Relaxed structures: LaTaN2O

In LaTaN2O, one N atom in 16 (4-fold site) was replaced by C, P or S. All runs used one cell of 40 atoms, in which the atoms and the lattice relaxed.

LaTaN2O (Pmc21), relaxed in r2SCAN+D3(BJ)-ATM:
{"group": "Pmc2_1", "cell": {"a": 8.142, "b": 5.69, "c": 5.712}, "sites": [["La", "2a", 0, 0.2416, 0.5301], ["La", "2b", 0.5, 0.2528, 0.5485], ["N", "2a", 0, 0.2302, 0.0044], ["N", "2b", 0.5, 0.3105, 0.9933], ["N", "4c", 0.2701, 0.0397, 0.2996], ["O", "4c", 0.2328, 0.4459, 0.6949], ["Ta", "4c", 0.2527, 0.2399, 0.0292]]}

C substituting for N (4-fold site) in LaTaN2O (Pmc21), 1 in 16, spin-polarized, relaxed in r2SCAN:
40
Lattice="0 5.6749 -5.6966 0 -5.738 -5.7592 -8.1936 0 0" pbc="T T T"
N -6.126 -0.254 -10.288
N -2.067 -0.254 -10.288
La -4.097 1.356 -8.895
N -4.097 -1.767 -8.676
Ta -6.133 -1.437 -8.747
Ta -2.061 -1.437 -8.747
La 0 1.223 -8.709
N 0 -1.386 -8.448
N -5.927 0.205 -7.453
N -2.267 0.205 -7.453
O -6.161 -2.544 -6.851
O -2.032 -2.544 -6.851
O -6.175 3.15 -6.799
O -2.019 3.15 -6.799
N 0 -4.313 -6.045
La -4.097 -1.49 -5.988
La -4.097 4.248 -5.968
Ta -6.136 -4.391 -5.937
Ta -2.058 -4.391 -5.937
La 0 -1.586 -5.913
Ta -6.121 1.32 -5.906
Ta -2.073 1.32 -5.906
N 0 1.372 -5.921
La 0 4.156 -5.866
N -4.097 -4.008 -5.643
N -4.097 1.684 -5.609
N -6.09 -0.229 -4.554
N -2.104 -0.229 -4.554
O -6.447 -3.136 -4.042
O -1.747 -3.136 -4.042
O -6.348 2.562 -3.976
O -1.846 2.562 -3.976
La -4.097 1.436 -3.129
C -4.097 -1.773 -2.955
Ta -6.18 -1.4 -3.026
Ta -2.014 -1.4 -3.026
La 0 1.301 -2.988
N 0 -1.317 -2.656
N -5.925 0.24 -1.722
N -2.268 0.24 -1.722

C substituting for N (4-fold site) in LaTaN2O (Pmc21), 1 in 16, spin-polarized, relaxed in PBEsol:
40
Lattice="0 5.6465 -5.6621 0 -5.686 -5.7011 -8.1598 0 0" pbc="T T T"
N -6.09 -0.24 -10.217
N -2.07 -0.24 -10.217
La -4.08 1.346 -8.819
Ta -6.105 -1.422 -8.665
Ta -2.055 -1.422 -8.665
N -4.08 -1.757 -8.591
La 0 1.21 -8.616
N 0 -1.358 -8.377
N -5.896 0.228 -7.412
N -2.263 0.228 -7.412
O -6.147 -2.487 -6.773
O -2.013 -2.487 -6.773
O -6.175 3.168 -6.736
O -1.985 3.168 -6.736
N 0 -4.301 -6.019
Ta -6.105 -4.333 -5.869
Ta -2.055 -4.333 -5.869
La -4.08 -1.445 -5.931
Ta -6.098 1.339 -5.852
Ta -2.062 1.339 -5.852
N 0 1.349 -5.883
La -4.08 4.241 -5.941
La 0 -1.539 -5.847
La 0 4.19 -5.828
N -4.08 -3.944 -5.591
N -4.08 1.715 -5.582
N -6.049 -0.225 -4.534
N -2.11 -0.225 -4.534
O -6.434 -3.131 -4.004
O -1.726 -3.131 -4.004
O -6.322 2.52 -3.941
O -1.837 2.52 -3.941
La -4.08 1.419 -3.12
Ta -6.142 -1.397 -2.993
Ta -2.018 -1.397 -2.993
La 0 1.279 -2.965
C -4.08 -1.787 -2.924
N 0 -1.275 -2.644
N -5.874 0.24 -1.722
N -2.286 0.24 -1.722

C substituting for N (4-fold site) in LaTaN2O (Pmc21), 1 in 16, spin-polarized, relaxed in r2SCAN+D3(BJ)-ATM:
40
Lattice="0 5.6655 -5.6823 0 -5.72 -5.7362 -8.1844 0 0" pbc="T T T"
N -6.123 -0.249 -10.259
N -2.061 -0.249 -10.259
La -4.092 1.358 -8.859
N -4.092 -1.757 -8.657
Ta -6.126 -1.428 -8.714
Ta -2.058 -1.428 -8.714
La 0 1.229 -8.674
N 0 -1.386 -8.423
N -5.92 0.212 -7.433
N -2.264 0.212 -7.433
O -6.153 -2.529 -6.828
O -2.032 -2.529 -6.828
O -6.165 3.152 -6.781
O -2.019 3.152 -6.781
N 0 -4.296 -6.03
La -4.092 -1.477 -5.959
Ta -6.129 -4.372 -5.909
Ta -2.055 -4.372 -5.909
La 0 -1.572 -5.885
Ta -6.114 1.325 -5.883
Ta -2.07 1.325 -5.883
N 0 1.375 -5.911
La -4.092 4.246 -5.943
La 0 4.153 -5.84
N -4.092 -3.992 -5.622
N -4.092 1.687 -5.596
N -6.084 -0.229 -4.543
N -2.1 -0.229 -4.543
O -6.439 -3.132 -4.031
O -1.745 -3.132 -4.031
O -6.342 2.552 -3.971
O -1.843 2.552 -3.971
La -4.092 1.433 -3.114
C -4.092 -1.771 -2.95
Ta -6.173 -1.396 -3.011
Ta -2.012 -1.396 -3.011
La 0 1.301 -2.971
N 0 -1.321 -2.649
N -5.917 0.244 -1.721
N -2.267 0.244 -1.721

P substituting for N (4-fold site) in LaTaN2O (Pmc21), 1 in 16, relaxed in r2SCAN:
40
Lattice="0 5.6665 -5.6944 0 -5.7761 -5.8037 -8.3412 0 0" pbc="T T T"
N -6.264 -0.256 -10.282
N -2.077 -0.256 -10.282
La -4.171 1.084 -8.947
N -4.171 -1.747 -8.77
Ta -6.252 -1.507 -8.782
Ta -2.089 -1.507 -8.782
La 0 1.117 -8.732
N 0 -1.526 -8.536
N -6.087 0.14 -7.465
N -2.255 0.14 -7.465
O -6.224 -2.586 -6.911
O -2.117 -2.586 -6.911
O -6.239 3.156 -6.746
O -2.102 3.156 -6.746
N 0 -4.347 -6.15
La -4.171 -1.52 -6.075
N 0 1.489 -6.1
Ta -6.255 -4.439 -5.997
Ta -2.086 -4.439 -5.997
La 0 -1.671 -5.958
Ta -6.278 1.293 -5.935
Ta -2.063 1.293 -5.935
La -4.171 4.157 -5.944
La 0 4.07 -5.732
N -4.171 -4.071 -5.648
N -4.171 1.473 -5.595
N -6.583 -0.182 -4.538
N -1.759 -0.182 -4.538
O -6.773 -3.044 -4.091
O -1.568 -3.044 -4.091
O -6.433 2.572 -4.013
O -1.908 2.572 -4.013
P -4.171 -1.762 -3.186
La -4.171 1.382 -3.113
Ta -6.505 -1.373 -3.039
Ta -1.836 -1.373 -3.039
La 0 1.357 -2.99
N 0 -1.229 -2.387
N -6.019 0.267 -1.728
N -2.323 0.267 -1.728

P substituting for N (4-fold site) in LaTaN2O (Pmc21), 1 in 16, relaxed in PBEsol:
40
Lattice="0 5.6307 -5.6497 0 -5.7299 -5.7484 -8.3014 0 0" pbc="T T T"
N -6.227 -0.252 -10.2
N -2.074 -0.252 -10.2
La -4.151 1.055 -8.861
N -4.151 -1.753 -8.693
Ta -6.22 -1.508 -8.694
Ta -2.082 -1.508 -8.694
La 0 1.083 -8.646
N 0 -1.527 -8.463
N -6.053 0.148 -7.418
N -2.248 0.148 -7.418
O -6.196 -2.532 -6.827
O -2.105 -2.532 -6.827
O -6.218 3.176 -6.685
O -2.084 3.176 -6.685
N 0 -4.32 -6.115
N 0 1.485 -6.071
La -4.151 -1.483 -6.018
Ta -6.221 -4.387 -5.927
Ta -2.08 -4.387 -5.927
La 0 -1.649 -5.89
Ta -6.247 1.302 -5.877
Ta -2.054 1.302 -5.877
La -4.151 4.164 -5.906
La 0 4.068 -5.672
N -4.151 -4.014 -5.586
N -4.151 1.484 -5.572
N -6.543 -0.183 -4.508
N -1.758 -0.183 -4.508
O -6.761 -3.036 -4.06
O -1.54 -3.036 -4.06
O -6.405 2.528 -3.988
O -1.897 2.528 -3.988
P -4.151 -1.775 -3.169
La -4.151 1.354 -3.099
Ta -6.471 -1.375 -2.993
Ta -1.831 -1.375 -2.993
La 0 1.33 -2.968
N 0 -1.179 -2.349
N -5.962 0.271 -1.724
N -2.339 0.271 -1.724

P substituting for N (4-fold site) in LaTaN2O (Pmc21), 1 in 16, relaxed in r2SCAN+D3(BJ)-ATM:
40
Lattice="0 5.6567 -5.682 0 -5.7519 -5.7769 -8.3305 0 0" pbc="T T T"
N -6.258 -0.247 -10.252
N -2.073 -0.247 -10.252
La -4.165 1.098 -8.909
N -4.165 -1.734 -8.749
Ta -6.243 -1.492 -8.748
Ta -2.088 -1.492 -8.748
La 0 1.127 -8.698
N 0 -1.515 -8.508
N -6.076 0.149 -7.442
N -2.254 0.149 -7.442
O -6.213 -2.566 -6.886
O -2.117 -2.566 -6.886
O -6.228 3.159 -6.731
O -2.102 3.159 -6.731
N 0 -4.325 -6.126
N 0 1.493 -6.085
Ta -6.247 -4.413 -5.964
Ta -2.083 -4.413 -5.964
La -4.165 -1.495 -6.049
La 0 -1.651 -5.935
Ta -6.269 1.301 -5.909
Ta -2.061 1.301 -5.909
La -4.165 4.164 -5.921
La 0 4.073 -5.712
N -4.165 -4.052 -5.625
N -4.165 1.474 -5.579
N -6.575 -0.183 -4.527
N -1.755 -0.183 -4.527
O -6.755 -3.043 -4.079
O -1.576 -3.043 -4.079
O -6.425 2.561 -4.008
O -1.905 2.561 -4.008
P -4.165 -1.748 -3.176
La -4.165 1.383 -3.095
Ta -6.494 -1.369 -3.023
Ta -1.836 -1.369 -3.023
La 0 1.354 -2.977
N 0 -1.236 -2.379
N -6.013 0.269 -1.725
N -2.317 0.269 -1.725

S substituting for N (4-fold site) in LaTaN2O (Pmc21), 1 in 16, relaxed in r2SCAN:
40
Lattice="0 5.673 -5.6667 0 -5.7567 -5.7497 -8.3487 0 0" pbc="T T T"
N -6.263 -0.244 -10.218
N -2.086 -0.244 -10.218
La -4.174 1.027 -8.827
N -4.174 -1.714 -8.715
Ta -6.266 -1.492 -8.695
Ta -2.082 -1.492 -8.695
La 0 1.113 -8.649
N 0 -1.552 -8.536
N -6.14 0.148 -7.417
N -2.209 0.148 -7.417
O -6.235 -2.564 -6.848
O -2.113 -2.564 -6.848
O -6.25 3.198 -6.756
O -2.099 3.198 -6.756
N 0 -4.372 -6.101
La -4.174 -1.503 -6.033
N 0 1.516 -6.026
Ta -6.245 -4.421 -5.924
Ta -2.104 -4.421 -5.924
La 0 -1.662 -5.887
Ta -6.284 1.322 -5.881
Ta -2.065 1.322 -5.881
La -4.174 4.219 -5.879
N -4.174 1.502 -5.66
La 0 4.151 -5.676
N -4.174 -4.051 -5.564
N -6.5 -0.179 -4.498
N -1.849 -0.179 -4.498
O -6.764 -3.024 -4.04
O -1.584 -3.024 -4.04
O -6.396 2.545 -4.006
O -1.953 2.545 -4.006
S -4.174 -1.834 -3.19
La -4.174 1.424 -3.145
Ta -6.51 -1.353 -2.963
Ta -1.839 -1.353 -2.963
La 0 1.396 -3.027
N 0 -1.137 -2.428
N -5.937 0.239 -1.701
N -2.412 0.239 -1.701

S substituting for N (4-fold site) in LaTaN2O (Pmc21), 1 in 16, relaxed in PBEsol:
40
Lattice="0 5.6401 -5.6257 0 -5.712 -5.6968 -8.3073 0 0" pbc="T T T"
N -6.227 -0.241 -10.141
N -2.08 -0.241 -10.141
La -4.154 0.993 -8.743
N -4.154 -1.71 -8.634
Ta -6.233 -1.495 -8.615
Ta -2.074 -1.495 -8.615
La 0 1.085 -8.569
N 0 -1.559 -8.472
N -6.118 0.159 -7.375
N -2.189 0.159 -7.375
O -6.206 -2.51 -6.763
O -2.101 -2.51 -6.763
O -6.231 3.216 -6.689
O -2.077 3.216 -6.689
N 0 -4.352 -6.066
La -4.154 -1.465 -5.969
N 0 1.515 -5.98
Ta -6.211 -4.367 -5.857
Ta -2.096 -4.367 -5.857
La -4.154 4.234 -5.854
La 0 -1.636 -5.824
Ta -6.251 1.334 -5.834
Ta -2.057 1.334 -5.834
N -4.154 1.512 -5.653
La 0 4.172 -5.633
N -4.154 -4.005 -5.5
N -6.443 -0.18 -4.475
N -1.864 -0.18 -4.475
O -6.752 -3.016 -4.013
O -1.556 -3.016 -4.013
O -6.351 2.498 -3.966
O -1.956 2.498 -3.966
S -4.154 -1.861 -3.164
La -4.154 1.4 -3.14
La 0 1.376 -3.02
Ta -6.468 -1.349 -2.927
Ta -1.839 -1.349 -2.927
N 0 -1.091 -2.405
N -5.879 0.242 -1.694
N -2.428 0.242 -1.694

S substituting for N (4-fold site) in LaTaN2O (Pmc21), 1 in 16, relaxed in r2SCAN+D3(BJ)-ATM:
40
Lattice="0 5.6624 -5.6556 0 -5.7352 -5.7277 -8.3379 0 0" pbc="T T T"
N -6.257 -0.238 -10.193
N -2.081 -0.238 -10.193
La -4.169 1.039 -8.794
N -4.169 -1.702 -8.695
Ta -6.257 -1.48 -8.667
Ta -2.081 -1.48 -8.667
La 0 1.12 -8.622
N 0 -1.542 -8.511
N -6.13 0.156 -7.399
N -2.208 0.156 -7.399
O -6.225 -2.547 -6.826
O -2.113 -2.547 -6.826
O -6.24 3.197 -6.741
O -2.098 3.197 -6.741
N 0 -4.353 -6.081
La -4.169 -1.479 -6.011
N 0 1.516 -6.011
Ta -6.237 -4.397 -5.896
Ta -2.101 -4.397 -5.896
La 0 -1.641 -5.868
Ta -6.275 1.327 -5.86
Ta -2.063 1.327 -5.86
La -4.169 4.222 -5.861
La 0 4.152 -5.659
N -4.169 1.501 -5.646
N -4.169 -4.036 -5.544
N -6.49 -0.182 -4.491
N -1.848 -0.182 -4.491
O -6.746 -3.024 -4.03
O -1.592 -3.024 -4.03
O -6.388 2.535 -3.998
O -1.95 2.535 -3.998
S -4.169 -1.821 -3.182
La -4.169 1.422 -3.13
Ta -6.498 -1.35 -2.95
Ta -1.84 -1.35 -2.95
La 0 1.392 -3.013
N 0 -1.142 -2.423
N -5.932 0.242 -1.7
N -2.406 0.242 -1.7
